Relaxed structures: ZrPtS4

A uniaxial stress strained ZrPtS4 along [001]. Positive strain is tensile. Indices refer to the conventional cell of the ordered crystal (C2/m). The atoms and the rest of the lattice relaxed, so that the only stress is the imposed one.

ZrPtS4 (C2/m), unstable to distortion according to a learned potential, relaxed in rVV10:
{"group": "C2/m", "cell": {"a": 12.824, "b": 3.654, "c": 6.033, "beta": 114.59}, "sites": [["Pt", "2a", 0, 0, 0], ["S", "4i", 0.1223, 0.5, 0.9685], ["S", "4i", 0.1277, 0, 0.4408], ["Zr", "2d", 0, 0.5, 0.5]]}

ZrPtS4 (C2/m), -1.6% uniaxial strain along [001], relaxed in rVV10:
{"group": "C2/m", "cell": {"a": 12.717, "b": 3.663, "c": 5.933, "beta": 112.45}, "sites": [["Pt", "2a", 0, 0, 0], ["S", "4i", 0.1225, 0.5, 0.9631], ["S", "4i", 0.1279, 0, 0.4353], ["Zr", "2d", 0, 0.5, 0.5]]}

ZrPtS4 (C2/m), -0.8% uniaxial strain along [001], relaxed in rVV10:
{"group": "C2/m", "cell": {"a": 12.788, "b": 3.659, "c": 5.981, "beta": 113.73}, "sites": [["Pt", "2a", 0, 0, 0], ["S", "4i", 0.1224, 0.5, 0.9669], ["S", "4i", 0.1278, 0, 0.4393], ["Zr", "2d", 0, 0.5, 0.5]]}

ZrPtS4 (C2/m), +0.8% uniaxial strain along [001], relaxed in rVV10:
{"group": "C2/m", "cell": {"a": 12.843, "b": 3.651, "c": 6.077, "beta": 115.21}, "sites": [["Pt", "2a", 0, 0, 0], ["S", "4i", 0.1222, 0.5, 0.9693], ["S", "4i", 0.1275, 0, 0.4414], ["Zr", "2d", 0, 0.5, 0.5]]}

ZrPtS4 (C2/m), +1.6% uniaxial strain along [001], relaxed in rVV10:
{"group": "C2/m", "cell": {"a": 12.856, "b": 3.648, "c": 6.125, "beta": 115.78}, "sites": [["Pt", "2a", 0, 0, 0], ["S", "4i", 0.1221, 0.5, 0.9697], ["S", "4i", 0.1273, 0, 0.4415], ["Zr", "2d", 0, 0.5, 0.5]]}

ZrPtS4 (C2/m), +1.6% uniaxial strain along [001], other dimensions held, relaxed in rVV10:
{"group": "C2/m", "cell": {"a": 12.861, "b": 3.654, "c": 6.129, "beta": 114.94}, "sites": [["Pt", "2a", 0, 0, 0], ["S", "4i", 0.1211, 0.5, 0.9657], ["S", "4i", 0.1263, 0, 0.437], ["Zr", "2d", 0, 0.5, 0.5]]}
